Relaxed structures from a DFT study of interstitial Al in La2O3 (P-3m1)

They can include metastable forms and reference structures, such as a clean host or a free molecule. Learned potentials proposed many of the starting structures, and made any amorphous part.

A periodic cell (AlLa24O36, charge +3), relaxed in r2SCAN:
61
Lattice="7.8705 0 -6.1266 -3.9353 6.8161 -6.1266 3.9353 6.8161 6.1266" pbc="T T T"
O 3.954 6.809 -12.169
O 4.039 8.988 -8.366
O 1.915 5.646 -8.257
O 5.778 5.599 -8.29
La 5.957 7.918 -7.65
La 3.858 4.471 -7.629
La 1.989 7.897 -7.628
O -0.007 6.811 -6.276
O 6.09 3.322 -6.075
O 5.728 10.091 -6.075
O 1.949 3.429 -6.044
O 3.905 6.737 -6.01
O 1.946 10.201 -6.042
La -2.404 5.441 -4.662
La 2.377 5.419 -4.661
La 0.006 9.571 -4.663
La 4.019 2.15 -4.602
La 7.89 2.257 -4.643
La 6.016 5.64 -4.593
La 7.773 8.996 -4.594
La 3.906 9.062 -4.641
La 5.75 12.471 -4.601
Al -0.007 6.81 -4.533
O -0.016 5.096 -4.073
O -1.487 7.674 -4.071
O 1.481 7.659 -4.072
O 5.96 1.085 -3.918
O 4.178 4.41 -3.891
O 7.933 4.514 -3.92
O 5.839 7.897 -3.921
O 7.625 11.203 -3.89
O 3.857 11.317 -3.916
O 0.014 2.409 -2.241
O 2.085 5.611 -2.163
O 3.791 9.032 -2.239
O -0.017 9.223 -2.167
O 3.977 2.243 -2.13
O 5.96 5.682 -2.09
O 9.792 5.726 -2.09
O 7.836 9.025 -2.09
O 1.958 12.546 -2.13
La 1.989 1.181 -1.502
La 4.023 4.515 -1.502
La 7.906 4.477 -1.501
La -0.015 4.605 -1.524
La 1.904 7.908 -1.524
La 5.821 7.94 -1.5
La 9.86 8.014 -1.499
La -0.031 11.45 -1.502
La 3.873 11.354 -1.5
O -0.01 6.81 -0.043
O 2.029 3.418 0.12
O 3.903 7.019 0.054
O 1.906 10.271 0.118
O 7.865 6.811 0.173
La 1.929 5.793 1.535
La 5.953 5.809 1.526
La 3.922 9.107 1.484
O 3.916 4.818 2.234
O 1.945 8.017 2.206
O 5.903 8.026 2.208

A periodic cell (AlLa24O36, charge +1), relaxed in r2SCAN:
61
Lattice="7.8705 0 -6.1266 -3.9353 6.8161 -6.1266 3.9353 6.8161 6.1266" pbc="T T T"
Al 4.711 6.443 -9.227
O 1.954 5.511 -8.333
O 4.035 9.288 -8.11
O 5.815 5.811 -7.912
La 2.086 7.868 -7.704
La 3.848 4.456 -7.307
La 5.968 8.157 -7.264
O 5.892 3.365 -6.153
O 0.18 6.817 -6.132
O 6.156 10.388 -6.062
O 3.74 6.868 -5.965
La -1.688 5.532 -5.375
La 3.879 2.221 -4.576
La 1.923 5.737 -4.558
La 5.878 5.701 -4.627
La -0.066 9.052 -4.641
La 3.811 9.058 -4.648
La 5.996 12.545 -4.616
La 7.858 2.26 -4.545
La 7.951 9.223 -4.532
O 5.916 8.01 -4.112
O 3.94 11.364 -4.055
O 5.803 1.19 -4.003
O 3.91 4.526 -4.038
O -0.104 4.577 -4.005
O 7.818 4.571 -3.994
O -1.992 7.515 -4
O 1.879 7.981 -3.885
O 8.303 11.659 -3.92
O 3.913 9.013 -2.266
O -0.016 2.334 -2.217
O 3.92 2.263 -2.16
O 5.836 5.705 -2.232
O 9.781 5.718 -2.232
O -0.123 9.095 -2.213
O 7.819 9.188 -2.169
O 1.927 5.626 -2.113
O 1.997 12.466 -1.977
La 4.024 11.242 -1.695
La 1.913 1.217 -1.553
La 5.878 7.952 -1.555
La -0.107 11.393 -1.606
La 3.933 4.511 -1.523
La -0.096 4.558 -1.538
La 7.827 4.675 -1.501
La 1.897 7.946 -1.491
La 9.835 7.988 -1.476
O 7.801 6.863 -0.055
O 11.676 6.877 -0.11
O 5.839 10.149 -0.053
O 3.938 6.824 0.015
O 0.071 6.959 0.021
O 1.989 10.064 -0.018
O 1.914 3.25 0.081
O 5.798 3.464 0.069
La 1.916 5.719 1.478
La 5.858 5.655 1.485
La 3.913 9.055 1.489
O 3.888 4.553 2.147
O 5.856 7.902 2.207
O 1.951 7.969 2.211

A periodic cell (AlLa24O36, charge +2, atomic moments summing to 0.5 μB), relaxed in r2SCAN:
61
Lattice="7.8705 0 -6.1266 -3.9353 6.8161 -6.1266 3.9353 6.8161 6.1266" pbc="T T T"
Al 4.763 6.389 -9.17
O 2.046 5.544 -8.342
O 4.065 9.204 -8.193
O 5.721 5.842 -7.787
La 2.058 7.898 -7.655
La 3.81 4.391 -7.21
La 6.012 8.212 -7.208
O 5.912 3.316 -6.131
O 0.152 6.846 -6.135
O 6.157 10.402 -6.077
O 3.679 6.9 -5.937
La -1.73 5.555 -5.419
La 5.954 12.515 -4.669
La 3.939 2.182 -4.559
La 7.864 2.303 -4.607
La 5.862 5.715 -4.641
La -0.079 9.049 -4.63
La 3.792 9.046 -4.625
La 1.9 5.743 -4.538
La 7.964 9.236 -4.499
O 3.9 4.509 -4.071
O 5.919 8.018 -4.112
O 5.899 1.135 -3.962
O -0.165 4.62 -3.986
O 7.81 4.577 -4.02
O 3.957 11.366 -4.047
O -2.068 7.504 -3.941
O 1.86 7.979 -3.859
O 8.27 11.706 -3.886
O 9.771 5.7 -2.262
O 3.945 2.258 -2.177
O -0.013 2.352 -2.228
O 5.836 5.692 -2.237
O 3.916 9.033 -2.248
O -0.125 9.11 -2.222
O 1.914 5.614 -2.099
O 7.818 9.171 -2.136
O 2.018 12.473 -2.02
La 4.057 11.272 -1.705
La 1.916 1.224 -1.587
La -0.123 4.568 -1.557
La -0.094 11.409 -1.643
La 3.929 4.512 -1.527
La 7.826 4.629 -1.545
La 5.856 7.935 -1.546
La 1.903 7.956 -1.474
La 9.849 7.964 -1.495
O 11.706 6.849 -0.15
O 5.801 10.166 -0.054
O 5.83 3.411 0.029
O 3.951 6.838 -0.015
O 7.857 6.806 -0.017
O 0.074 6.99 0.019
O 1.967 10.095 -0.008
O 1.91 3.228 0.081
La 1.918 5.731 1.456
La 5.877 5.66 1.47
La 3.919 9.086 1.483
O 3.899 4.555 2.103
O 5.873 7.916 2.173
O 1.96 7.978 2.201

A periodic cell (AlLa24O36, charge +3), relaxed in r2SCAN:
61
Lattice="7.8705 0 -6.1266 -3.9353 6.8161 -6.1266 3.9353 6.8161 6.1266" pbc="T T T"
O 2.055 5.536 -8.414
O 4.018 9.044 -8.176
O 6.184 5.386 -7.858
La 5.948 7.761 -7.664
La 1.955 7.867 -7.578
La 3.844 4.493 -7.423
O 0.039 6.878 -6.175
O 7.763 0.204 -6.133
O 1.908 3.458 -6.142
O 3.898 6.675 -6.147
O 6.14 10.336 -5.967
O 5.829 3.21 -5.865
La -2.02 5.889 -5.356
La -0.027 9.001 -4.659
La 5.84 12.479 -4.669
La 3.982 2.221 -4.586
La 5.813 5.621 -4.559
La 3.921 9.031 -4.646
La 7.886 9.045 -4.617
La 7.827 2.148 -4.462
La 1.867 5.612 -4.51
O -0.315 4.626 -4.286
O 7.945 4.54 -4.1
O 1.983 7.888 -3.979
O 5.886 7.895 -3.987
O 3.898 11.319 -3.982
O 3.876 4.524 -3.905
O -1.999 7.703 -3.933
O 5.894 1.049 -3.822
O 8.752 11.159 -3.717
Al -1.432 4.192 -3.005
O -0.408 2.89 -2.294
O -0.091 8.985 -2.264
O 3.907 2.221 -2.189
O 5.938 5.617 -2.172
O 3.962 9.045 -2.198
O 1.879 5.546 -2.071
O 9.847 5.692 -2.117
O 7.829 9.05 -2.09
O 1.938 12.594 -2.011
La 1.857 1.327 -1.686
La 1.931 7.929 -1.557
La 5.9 7.9 -1.568
La -0.019 11.196 -1.581
La 3.962 11.312 -1.615
La 3.97 4.478 -1.477
La 7.877 4.51 -1.51
La 9.816 7.991 -1.431
La 0.278 4.628 -0.684
O 1.893 10.085 -0.252
O 2.054 3.18 -0.028
O 5.898 3.379 -0.037
O 3.957 6.811 0.043
O 7.932 6.733 0.117
O 0.14 6.949 0.065
La 3.931 9.055 1.2
La 5.903 5.674 1.505
La 2.103 5.806 1.684
O 5.768 8.003 2.144
O 3.979 4.495 2.165
O 2.062 8.02 2.233

A periodic cell (AlLa24O36, charge +2, atomic moments summing to 0.5 μB), relaxed in r2SCAN:
61
Lattice="7.8705 0 -6.1266 -3.9353 6.8161 -6.1266 3.9353 6.8161 6.1266" pbc="T T T"
O 2.062 5.526 -8.429
O 4.016 9.026 -8.185
O 6.186 5.395 -7.851
La 5.953 7.772 -7.662
La 1.945 7.862 -7.585
La 3.847 4.5 -7.425
O 1.915 3.476 -6.157
O 1.959 10.152 -6.183
O 7.764 0.166 -6.12
O 3.888 6.678 -6.131
O 0.091 6.849 -6.149
O 6.094 10.348 -5.989
O 5.889 3.226 -5.867
La -2.002 5.88 -5.383
La -0.031 8.979 -4.663
La 5.816 12.484 -4.689
La 4.026 2.231 -4.604
La 3.904 9.024 -4.629
La 7.853 9.085 -4.629
La 7.845 2.145 -4.466
La 1.871 5.607 -4.5
La 5.826 5.637 -4.544
O -0.311 4.62 -4.293
O 7.947 4.545 -4.1
O 5.88 7.904 -3.971
O 3.883 11.306 -3.974
O 3.89 4.531 -3.903
O -1.987 7.687 -3.931
O 1.979 7.88 -3.948
O 5.911 1.046 -3.829
O 8.749 11.184 -3.718
Al -1.434 4.214 -3.009
O -0.404 2.911 -2.311
O -0.098 9 -2.256
O 3.91 2.216 -2.193
O 5.921 5.624 -2.158
O 3.964 9.026 -2.188
O 1.884 5.551 -2.056
O 9.775 5.665 -2.105
O 7.826 9.067 -2.07
O 2.002 12.578 -1.99
La 1.795 1.308 -1.744
La -0.023 11.249 -1.615
La 3.984 11.284 -1.594
La 3.963 4.453 -1.472
La 7.857 4.494 -1.497
La 1.919 7.947 -1.53
La 5.912 7.907 -1.536
La 9.859 7.972 -1.48
La 0.279 4.632 -0.656
O 1.872 10.107 -0.264
O 2.034 3.141 -0.037
O 7.933 6.716 0.119
O 3.949 6.819 0.062
O 0.108 6.965 0.05
La 3.933 9.004 1.28
La 5.88 5.699 1.546
La 2.142 5.844 1.704
O 3.978 4.434 2.131
O 5.896 8.045 2.065
O 1.94 8.079 2.186

A periodic cell (AlLa48O72, charge +3), relaxed in r2SCAN:
121
Lattice="-11.8058 -6.8161 0 0 -13.6322 0 -7.8705 0 12.2532" pbc="T T T"
O -7.886 -13.601 0.048
O -3.879 -13.637 0.035
O -11.646 -13.48 0.038
O -5.898 -10.135 0.022
O -5.887 -3.431 0
O -1.962 -3.449 0.02
O -2.049 -10.351 0.263
La -5.857 -14.744 1.507
La -11.822 -11.364 1.477
La -7.847 -11.317 1.514
La -9.819 -7.924 1.534
La -7.786 -4.492 1.497
La -3.904 -4.548 1.521
La -2.012 -1.149 1.529
La -11.874 -18.235 1.577
La -3.895 -11.368 1.582
La -2.024 -7.984 1.577
La -5.904 -7.932 1.58
La -9.673 -14.624 1.673
O -11.705 -15.86 1.978
O -11.78 -9.034 2.12
O -7.802 -15.864 2.206
O -5.906 -12.488 2.171
O -9.803 -12.404 2.235
O -3.966 -9.073 2.243
O -7.907 -9.04 2.218
O -5.861 -5.679 2.192
O -1.981 -5.732 2.168
O -9.796 -5.649 2.157
O -3.936 -2.291 2.185
O -1.966 -12.556 2.269
O -11.874 -11.374 3.893
O -7.804 -4.47 3.915
O -11.82 -18.121 3.966
O -13.741 -14.814 3.965
O -9.795 -14.736 4.022
O -5.852 -14.742 3.976
O -3.924 -11.352 4.031
O -7.827 -11.336 3.976
O -13.812 -7.977 3.977
O -5.912 -7.95 4.009
O -3.875 -4.527 4.022
O -9.858 -7.857 4.148
La -11.859 -9.148 4.544
La -9.763 -5.486 4.499
La -13.762 -12.552 4.627
La -5.891 -12.489 4.603
La -9.869 -12.41 4.638
La -7.851 -9.106 4.605
La -3.952 -2.276 4.64
La -13.772 -19.316 4.668
La -11.769 -15.87 4.653
La -7.799 -15.872 4.67
La -3.938 -9.077 4.69
La -5.87 -5.664 4.652
O -9.923 -10.313 5.931
O -15.735 -13.655 6.138
O -11.819 -13.614 6.128
O -7.833 -6.626 6.091
O -9.818 -3.411 6.096
O -5.916 -3.388 6.136
O -13.754 -17.019 6.199
O -7.778 -13.563 6.18
O -5.942 -10.226 6.194
O -11.982 -6.806 6.201
O -13.572 -10.118 6.29
O -15.702 -6.817 6.263
La -9.891 -7.67 6.926
La -7.839 -11.41 7.48
La -13.83 -7.912 7.612
La -15.749 -18.159 7.679
La -13.772 -14.77 7.666
La -9.827 -14.761 7.663
La -15.72 -11.364 7.671
La -11.788 -11.373 7.653
La -5.95 -7.948 7.701
La -11.829 -4.52 7.664
La -7.85 -4.53 7.651
La -5.898 -1.099 7.683
O -8.168 -8.936 7.972
O -15.774 -15.877 8.326
O -11.782 -15.899 8.32
O -13.759 -12.498 8.319
O -9.803 -12.502 8.279
O -15.751 -9.085 8.303
O -9.845 -5.782 8.266
O -13.778 -5.661 8.337
O -5.877 -5.691 8.322
O -7.858 -2.252 8.313
O -5.999 -12.416 8.435
O -10.951 -9.231 8.527
Al -9.328 -9.354 9.229
O -8.403 -10.698 9.93
O -13.663 -8.02 9.994
O -15.695 -18.184 10.084
O -17.772 -14.816 10.14
O -13.75 -14.771 10.118
O -9.819 -14.76 10.114
O -15.709 -11.35 10.094
O -11.829 -11.347 10.144
O -17.695 -7.933 10.111
O -11.755 -4.578 10.095
O -7.886 -4.535 10.077
O -9.559 -8.147 10.491
La -15.702 -15.918 10.747
La -15.724 -9.083 10.744
La -13.735 -5.703 10.743
La -9.794 -5.731 10.708
La -7.856 -2.27 10.748
La -17.623 -19.319 10.822
La -11.778 -15.927 10.756
La -17.687 -12.467 10.762
La -13.767 -12.505 10.764
La -9.867 -12.492 10.778
La -11.87 -9.109 10.963
La -7.564 -8.958 11.496
O -17.558 -17.14 12.198
O -7.851 -13.399 12.161
O -17.668 -10.197 12.233
O -11.819 -6.895 12.25
O -15.752 -6.803 12.191

A periodic cell (AlLa48O72, charge +1), relaxed in r2SCAN:
121
Lattice="-11.8058 -6.8161 0 0 -13.6322 0 -7.8705 0 12.2532" pbc="T T T"
O -7.865 -13.639 0.024
O -7.681 -6.783 0.012
O -3.914 -6.829 0.035
O -5.927 -3.465 0.024
O -9.863 -17.234 0.1
O -1.801 -3.301 0.08
La -9.521 -8.12 0.758
La -9.836 -14.775 1.52
La -5.9 -14.807 1.515
La -7.857 -11.411 1.51
La -3.946 -11.35 1.517
La -11.759 -11.297 1.529
La -5.851 -7.942 1.517
La -1.954 -7.933 1.51
La -7.898 -4.615 1.546
La -3.935 -4.555 1.53
La -11.791 -18.207 1.565
La -1.926 -1.115 1.572
O -11.803 -15.893 2.148
O -2.036 -12.445 2.107
O -7.898 -9.071 2.101
O -3.924 -2.289 2.149
O -7.877 -15.95 2.152
O -9.846 -12.506 2.182
O -5.883 -12.521 2.16
O -3.914 -9.098 2.179
O -11.398 -8.833 2.168
O -9.853 -6.15 2.17
O -5.9 -5.676 2.207
O -1.924 -5.645 2.156
Al -11.033 -7.256 3.016
O -9.816 -14.752 3.937
O -5.904 -14.776 3.949
O -11.81 -11.284 3.929
O -7.845 -11.345 3.939
O -7.941 -4.568 3.949
O -11.707 -18.017 4.027
O -13.787 -14.758 3.953
O -3.899 -11.388 3.986
O -13.853 -8.103 4.044
O -5.909 -7.98 3.954
O -3.944 -4.581 3.96
O -9.914 -7.899 4.309
La -13.616 -19.385 4.549
La -7.87 -15.888 4.615
La -11.802 -15.824 4.628
La -13.769 -12.5 4.605
La -9.825 -12.48 4.62
La -5.871 -12.501 4.615
La -7.895 -9.081 4.564
La -3.923 -9.126 4.621
La -5.923 -5.708 4.634
La -3.984 -2.323 4.634
La -11.907 -9.212 4.926
La -9.802 -5.515 4.938
O -15.749 -13.636 6.149
O -11.769 -13.595 6.1
O -7.865 -13.637 6.107
O -13.749 -10.349 6.121
O -9.838 -10.323 6.124
O -5.904 -10.225 6.141
O -5.928 -3.438 6.136
O -9.748 -3.347 6.15
O -13.777 -17.002 6.201
O -15.773 -6.85 6.217
O -7.804 -6.74 6.154
O -11.935 -6.715 6.28
La -15.737 -18.178 7.615
La -13.782 -14.815 7.645
La -9.813 -14.763 7.634
La -15.703 -11.453 7.611
La -7.879 -11.352 7.605
La -5.901 -7.979 7.65
La -13.764 -7.869 7.634
La -9.826 -7.931 7.632
La -5.851 -1.134 7.643
La -11.786 -11.432 7.688
La -11.851 -4.517 7.701
La -7.791 -4.522 7.69
O -11.785 -9.106 8.206
O -9.819 -5.651 8.237
O -15.745 -15.913 8.326
O -11.79 -15.879 8.315
O -13.743 -12.558 8.325
O -9.811 -12.516 8.323
O -5.918 -12.524 8.304
O -15.701 -9.145 8.256
O -7.893 -9.07 8.281
O -5.875 -5.717 8.338
O -7.815 -2.229 8.333
O -13.791 -5.635 8.369
O -15.691 -11.439 10.044
O -7.873 -11.322 10.039
O -13.702 -7.946 10.034
O -15.757 -18.176 10.086
O -17.713 -14.832 10.145
O -13.771 -14.816 10.117
O -9.842 -14.776 10.058
O -11.799 -11.364 10.104
O -9.839 -7.92 10.055
O -11.756 -4.524 10.145
O -7.852 -4.54 10.093
O -17.599 -7.99 10.292
La -15.552 -9.216 10.591
La -17.747 -19.241 10.689
La -11.763 -9.101 10.726
La -9.8 -5.68 10.749
La -7.923 -2.258 10.708
La -15.724 -15.933 10.768
La -11.786 -15.872 10.777
La -13.736 -12.552 10.765
La -17.688 -12.537 10.764
La -9.807 -12.503 10.775
La -7.907 -9.093 10.753
La -13.766 -5.657 10.78
O -7.927 -13.589 12.14
O -11.777 -13.681 12.23
O -17.632 -10.385 12.245
O -13.768 -10.215 12.2
O -9.809 -10.188 12.209
O -7.878 -6.779 12.247

A periodic cell (AlLa24O36, charge +3), relaxed in HSE06:
61
Lattice="7.8705 0 -6.1266 -3.9353 6.8161 -6.1266 3.9353 6.8161 6.1266" pbc="T T T"
O 2.047 5.531 -8.423
O 4.016 9.045 -8.195
O 6.186 5.385 -7.861
La 5.944 7.757 -7.689
La 1.962 7.864 -7.587
La 3.843 4.489 -7.442
O 3.9 6.667 -6.151
O 0.046 6.882 -6.17
O 7.771 0.202 -6.126
O 1.904 3.463 -6.14
O 6.15 10.354 -5.956
O 5.817 3.202 -5.866
La -2.009 5.89 -5.349
La 5.814 12.486 -4.67
La 3.981 2.231 -4.573
La 5.808 5.621 -4.552
La -0.023 9.014 -4.647
La 3.918 9.032 -4.628
La 7.887 9.04 -4.614
La 7.821 2.147 -4.471
La 1.869 5.612 -4.501
O -0.311 4.623 -4.287
O 7.94 4.536 -4.114
O -1.999 7.717 -3.95
O 1.979 7.886 -3.974
O 5.883 7.893 -3.985
O 3.886 11.326 -3.976
O 3.876 4.526 -3.9
O 5.89 1.052 -3.825
O 8.758 11.15 -3.722
Al -1.429 4.191 -3.007
O -0.411 2.887 -2.291
O -0.089 8.988 -2.26
O 3.918 2.226 -2.186
O 5.936 5.618 -2.177
O 3.96 9.043 -2.192
O 1.893 5.559 -2.069
O 9.839 5.685 -2.12
O 7.827 9.042 -2.095
O 1.945 12.582 -2.001
La 1.89 1.311 -1.679
La 1.93 7.931 -1.563
La 5.9 7.902 -1.575
La -0.02 11.196 -1.573
La 3.965 11.304 -1.622
La 3.972 4.482 -1.486
La 7.872 4.505 -1.526
La 9.816 7.989 -1.44
La 0.284 4.632 -0.696
O 1.896 10.075 -0.251
O 2.05 3.176 -0.037
O 5.894 3.383 -0.037
O 3.953 6.821 0.049
O 7.929 6.736 0.122
O 0.146 6.947 0.061
La 3.932 9.052 1.219
La 5.892 5.68 1.52
La 2.097 5.806 1.692
O 3.972 4.504 2.177
O 2.058 8.009 2.232
O 5.776 8.005 2.158

A periodic cell (AlLa24O36, charge +1), relaxed in HSE06:
61
Lattice="7.8705 0 -6.1266 -3.9353 6.8161 -6.1266 3.9353 6.8161 6.1266" pbc="T T T"
Al 4.707 6.441 -9.225
O 1.95 5.513 -8.333
O 4.032 9.285 -8.11
O 5.811 5.811 -7.91
La 2.09 7.861 -7.704
La 3.843 4.456 -7.322
La 5.967 8.156 -7.274
O 5.889 3.363 -6.165
O 0.171 6.819 -6.12
O 6.179 10.383 -6.063
O 3.724 6.876 -5.96
La -1.684 5.53 -5.372
La 3.886 2.222 -4.569
La 1.926 5.743 -4.55
La 5.873 5.697 -4.618
La -0.065 9.056 -4.63
La 3.811 9.058 -4.63
La 6.008 12.544 -4.606
La 7.857 2.252 -4.542
La 7.951 9.21 -4.535
O 5.915 8.006 -4.108
O 3.94 11.368 -4.051
O 5.812 1.187 -3.998
O 3.905 4.529 -4.037
O -0.091 4.572 -4.018
O 7.816 4.565 -3.993
O -1.994 7.509 -3.999
O 1.877 7.983 -3.88
O 8.309 11.655 -3.919
O 3.913 9.017 -2.26
O -0.015 2.333 -2.222
O 3.92 2.268 -2.161
O 5.833 5.707 -2.227
O 9.775 5.721 -2.227
O -0.121 9.1 -2.212
O 7.818 9.186 -2.18
O 1.926 5.626 -2.118
O 1.994 12.469 -1.976
La 4.019 11.245 -1.703
La 1.914 1.22 -1.56
La -0.099 4.557 -1.56
La 5.88 7.955 -1.558
La -0.111 11.399 -1.609
La 3.931 4.512 -1.53
La 7.821 4.673 -1.513
La 1.898 7.945 -1.492
La 9.833 7.994 -1.491
O 7.797 6.861 -0.062
O 11.673 6.876 -0.111
O 5.842 10.155 -0.06
O 3.939 6.832 0.015
O 0.078 6.96 0.02
O 1.991 10.068 -0.016
O 1.916 3.23 0.087
O 5.793 3.466 0.077
La 1.911 5.72 1.493
La 5.86 5.654 1.493
La 3.921 9.055 1.494
O 3.888 4.558 2.151
O 5.859 7.904 2.205
O 1.955 7.972 2.207

A periodic cell (AlLa24O36, charge +2, net moment 1 μB), relaxed in HSE06:
61
Lattice="7.8705 0 -6.1266 -3.9353 6.8161 -6.1266 3.9353 6.8161 6.1266" pbc="T T T"
O 2.058 5.524 -8.441
O 4.019 9.028 -8.209
O 6.185 5.393 -7.857
La 5.951 7.766 -7.688
La 1.955 7.86 -7.595
La 3.843 4.496 -7.439
O 1.91 3.488 -6.16
O 1.956 10.146 -6.188
O 7.773 0.158 -6.12
O 3.893 6.672 -6.133
O 0.107 6.846 -6.137
O 6.103 10.362 -5.977
O 5.884 3.218 -5.869
La -1.989 5.875 -5.375
La -0.028 8.993 -4.654
La 5.793 12.49 -4.691
La 4.029 2.242 -4.588
La 3.899 9.027 -4.614
La 7.849 9.079 -4.624
La 7.841 2.14 -4.477
La 1.868 5.608 -4.493
La 5.823 5.637 -4.532
O -0.31 4.613 -4.289
O 7.942 4.538 -4.117
O -1.985 7.7 -3.953
O 5.875 7.903 -3.965
O 3.871 11.312 -3.969
O 3.888 4.533 -3.896
O 1.974 7.881 -3.945
O 5.909 1.049 -3.835
O 8.756 11.171 -3.721
Al -1.431 4.208 -3.007
O -0.407 2.903 -2.306
O -0.099 9.006 -2.256
O 3.92 2.222 -2.188
O 5.921 5.623 -2.156
O 3.961 9.024 -2.181
O 9.774 5.661 -2.11
O 7.827 9.06 -2.07
O 1.893 5.558 -2.05
O 2.009 12.582 -1.976
La 1.823 1.3 -1.737
La -0.021 11.253 -1.608
La 3.99 11.278 -1.602
La 3.963 4.458 -1.48
La 7.858 4.488 -1.515
La 5.914 7.909 -1.542
La 1.915 7.951 -1.54
La 9.861 7.969 -1.49
La 0.276 4.636 -0.666
O 1.871 10.103 -0.266
O 2.021 3.134 -0.05
O 0.104 6.962 0.041
O 7.934 6.716 0.125
O 3.945 6.832 0.075
La 3.928 8.997 1.302
La 5.871 5.715 1.565
La 2.142 5.841 1.706
O 3.976 4.441 2.142
O 5.905 8.059 2.081
O 1.93 8.066 2.182

A periodic cell (AlLa24O36, charge +3), relaxed in DD-RSH-CAM:
61
Lattice="7.8705 0 -6.1266 -3.9353 6.8161 -6.1266 3.9353 6.8161 6.1266" pbc="T T T"
O 2.047 5.533 -8.424
O 4.023 9.047 -8.189
O 6.192 5.39 -7.867
La 5.948 7.753 -7.7
La 1.962 7.864 -7.594
La 3.84 4.485 -7.451
O 3.9 6.658 -6.16
O 0.031 6.888 -6.178
O 7.772 0.213 -6.123
O 1.901 3.467 -6.143
O 5.8 3.194 -5.871
O 6.18 10.378 -5.944
La -2.014 5.885 -5.346
La -0.022 9.009 -4.65
La 5.792 12.492 -4.676
La 3.983 2.231 -4.57
La 5.803 5.622 -4.562
La 3.911 9.031 -4.619
La 7.893 9.04 -4.609
La 7.817 2.145 -4.466
La 1.872 5.612 -4.498
O -0.309 4.632 -4.274
O 7.937 4.538 -4.134
O 1.98 7.886 -3.98
O 5.877 7.895 -3.995
O 3.875 11.316 -3.971
O 3.876 4.527 -3.899
O -1.998 7.712 -3.947
O 5.89 1.058 -3.819
O 8.786 11.133 -3.707
Al -1.417 4.208 -3.001
O -0.432 2.903 -2.293
O -0.097 8.985 -2.266
O 3.926 2.228 -2.188
O 5.939 5.619 -2.189
O 3.959 9.041 -2.205
O 1.897 5.557 -2.066
O 9.832 5.684 -2.119
O 7.816 9.037 -2.097
O 1.942 12.576 -1.98
La 1.908 1.307 -1.671
La 1.927 7.936 -1.565
La 5.891 7.9 -1.587
La -0.024 11.191 -1.579
La 3.966 11.296 -1.618
La 3.979 4.479 -1.496
La 7.865 4.51 -1.54
La 9.814 7.997 -1.447
La 0.292 4.635 -0.697
O 1.896 10.064 -0.247
O 2.053 3.174 -0.046
O 5.896 3.383 -0.039
O 7.924 6.732 0.132
O 3.963 6.831 0.06
O 0.156 6.946 0.059
La 3.935 9.051 1.235
La 5.887 5.679 1.532
La 2.099 5.806 1.698
O 3.972 4.498 2.175
O 2.064 8.003 2.241
O 5.774 8.001 2.172

A periodic cell (AlLa24O36, charge +1), relaxed in DD-RSH-CAM:
61
Lattice="7.8705 0 -6.1266 -3.9353 6.8161 -6.1266 3.9353 6.8161 6.1266" pbc="T T T"
Al 4.737 6.432 -9.222
O 1.949 5.515 -8.337
O 4.035 9.299 -8.103
O 5.812 5.819 -7.903
La 2.1 7.864 -7.711
La 3.836 4.445 -7.329
La 5.972 8.173 -7.279
O 5.878 3.36 -6.167
O 0.174 6.816 -6.119
O 6.205 10.386 -6.059
O 3.709 6.879 -5.96
La -1.676 5.527 -5.373
La 3.881 2.217 -4.559
La 5.869 5.698 -4.621
La -0.06 9.056 -4.627
La 3.801 9.05 -4.63
La 6.013 12.553 -4.603
La 7.865 2.247 -4.535
La 1.926 5.739 -4.549
La 7.955 9.217 -4.535
O 5.911 8.004 -4.119
O 3.939 11.362 -4.051
O 5.81 1.194 -4.002
O 3.91 4.527 -4.038
O -0.091 4.565 -4.011
O 7.813 4.571 -3.995
O -1.994 7.501 -3.99
O 1.88 7.978 -3.875
O 8.315 11.67 -3.909
O 3.915 9.013 -2.271
O -0.02 2.336 -2.221
O 3.917 2.271 -2.165
O 5.828 5.701 -2.24
O 9.77 5.72 -2.233
O -0.122 9.102 -2.217
O 7.816 9.181 -2.188
O 1.921 5.622 -2.114
O 2.002 12.469 -1.958
La 4.026 11.237 -1.71
La 1.913 1.224 -1.559
La -0.106 4.556 -1.562
La 5.881 7.948 -1.571
La -0.111 11.403 -1.61
La 3.931 4.508 -1.537
La 7.815 4.687 -1.521
La 1.898 7.948 -1.493
La 9.83 7.99 -1.49
O 7.78 6.865 -0.065
O 11.661 6.878 -0.109
O 5.851 10.141 -0.072
O 3.939 6.835 0.009
O 0.083 6.981 0.025
O 2 10.067 -0.015
O 1.921 3.206 0.095
O 5.783 3.478 0.084
La 1.911 5.724 1.495
La 5.856 5.651 1.499
La 3.916 9.048 1.494
O 3.881 4.562 2.153
O 5.855 7.903 2.209
O 1.954 7.966 2.213
